Relaxed structures: Na2CoSe2

One point defect at a time was put into Na2CoSe2: Co-on-Na antisite; Se-on-Co antisite. The perfect cell has 30 atoms. Its lattice was held, and the atoms relaxed.

A neutral Co-on-Na antisite in Na2CoSe2 (Ibam), 30-atom cell, spin-polarized, not the ground state, relaxed in PBEsol:
30
Lattice="3.1993 5.9491 -2.8589 -3.1993 5.9491 2.8589 6.3986 0 11.4355" pbc="T T T"
Co 3.26 5.947 -1.541
Se 1.956 4.592 -0.13
Na 1.239 7.747 -0.093
Co 3.111 5.832 1.501
Se 1.137 1.355 2.938
Se 4.579 4.581 2.881
Se 1.726 7.151 2.854
Na -1.204 7.775 2.945
Na 1.953 10.168 2.936
Se -1.422 4.816 2.955
Co 0.732 5.282 3.602
Co 3.11 5.886 4.225
Se 1.713 4.596 5.549
Se 4.446 7.245 5.597
Na 2.137 1.583 5.673
Na 5.39 4.223 5.667
Na 4.342 10.19 5.748
Na 0.939 7.659 5.755
Co 3.136 5.879 6.974
Se 4.423 4.499 8.437
Na 4.331 1.553 8.528
Na 7.441 4.244 8.535
Se 1.907 7.2 8.543
Se 8.296 7.252 8.491
Na 5.287 7.512 8.494
Se 5.271 10.449 8.662
Co 3.279 5.876 10.007
Se 4.643 7.219 11.411
Na 5.445 4.237 11.466
Co 3.378 5.923 12.924

A neutral Se-on-Co antisite in Na2CoSe2 (Ibam), 30-atom cell, spin-polarized, not the ground state, relaxed in PBEsol (doubtful):
30
Lattice="3.1993 5.9491 -2.8589 -3.1993 5.9491 2.8589 6.3986 0 11.4355" pbc="T T T"
Co 2.962 5.711 -1.644
Se 1.568 4.449 -0.264
Na 1.011 7.49 0.189
Se 3.691 6.633 0.266
Na 1.026 4.889 2.55
Se 2.07 2.424 2.928
Se -1.926 4.527 2.858
Na -1.121 7.618 3.033
Na 1.98 10.212 3.034
Se 4.53 4.721 3.08
Se 1.971 7.424 3.08
Co 3.169 5.948 4.469
Na 1.923 1.68 5.725
Na 5.249 4.198 5.795
Se 1.773 4.659 5.818
Na 4.201 10.188 5.808
Se 4.505 7.27 5.912
Na 1.516 7.829 5.893
Co 3.141 5.856 7.273
Na 7.304 4.011 8.491
Se 8.213 7.156 8.488
Na 4.161 1.489 8.572
Se 4.399 4.435 8.626
Se 5.036 10.374 8.623
Se 1.862 7.204 8.714
Na 5.272 7.457 8.696
Co 3.154 5.816 10.094
Na 5.193 4.086 11.41
Se 4.535 7.096 11.502
Co 3.15 5.818 12.857
